Mg2Y2Rh4SnSi3 (P-1)

This crystal was built from MgYRh2Ge2 (P-3m1) by replacing Ge by Sn, then replacing 75% of the Sn by Si in an ordered pattern, then rearranging the Si and Sn atoms into a pattern of space group P-1.

How was it computed?
Our DFT code relaxed the cell in r2SCAN, with our DFT code's soft PAW datasets, plane waves to 500 eV, Gaussian smearing of 0.1 eV. That geometry also served for the hybrid HSE06 (our DFT code). A copy was also relaxed with PBEsol (our DFT code).

Computing times, on virtual CPUs of a shared AMD EPYC server
Method | k-points | One run
r2SCAN (our DFT code) | 5×5×5 | 3.5 min on 4 CPUs
r2SCAN (VASP) | 5×5×5 | not given
PBEsol (our DFT code) | 5×5×5 | 2.7 min on 2 CPUs
r2SCAN+SOC (our DFT code) | 5×5×5 | 3.5 min on 16 CPUs
HSE06 (our DFT code) | 5×5×5 | 2.6 min on 16 CPUs
HISS (our DFT code) | 5×5×5 | 2.7 min on 16 CPUs
One run is the wall time to compute the 24-atom cell from scratch, at fixed geometry with those k-points, plus any analysis of its bands, orbitals and charges, which differs between methods.

HSE06 tends to make a metal's bands too wide and its moments too large, so a GGA is often nearer to measurement. The density of states is a broadened average over interpolated bands, and can be 20% or more from the value at the Fermi level itself.

Where are the atoms?
data_Mg2Y2Rh4SnSi3
_symmetry_space_group_name_H-M 'P-1'
_symmetry_Int_Tables_number 2
_cell_length_a 7.938
_cell_length_b 7.985
_cell_length_c 8.49
_cell_angle_alpha 105.6
_cell_angle_beta 105.05
_cell_angle_gamma 115.6
loop_
_atom_site_label
_atom_site_fract_x
_atom_site_fract_y
_atom_site_fract_z
Mg1 0.0008 0.4992 0.2469
Mg2 0.4972 0.0066 0.7508
Si1 0.7761 0.0558 0.0838
Si2 0.7747 0.0601 0.5832
Si3 0.2777 0.5554 0.5839
Sn1 0.2975 0.5366 0.0822
Y1 0.2434 0.2333 0.2599
Y2 0.2194 0.2211 0.7194
Rh1 0.5902 0.2333 0.57
Rh2 0.5909 0.2311 0.0917
Rh3 0.0938 0.7348 0.5827
Rh4 0.1049 0.7573 0.0896

What does the calculation predict?
Formation energy (eV/atom): r2SCAN gives −0.872, PBEsol gives −0.845
Volume per atom (Å³): r2SCAN gives 17.56, PBEsol gives 17.16
Density of states within 0.4 eV of E_F (states/eV per atom): r2SCAN gives 0.42, HSE06 gives 0.35, PBEsol gives 0.45

It has no band gap in r2SCAN. It has none in HSE06 or HISS either.

What is known of its stability?
At 0 K, the machine-learned potential MACE-MPA-0 finds no imaginary vibration at the zone centre.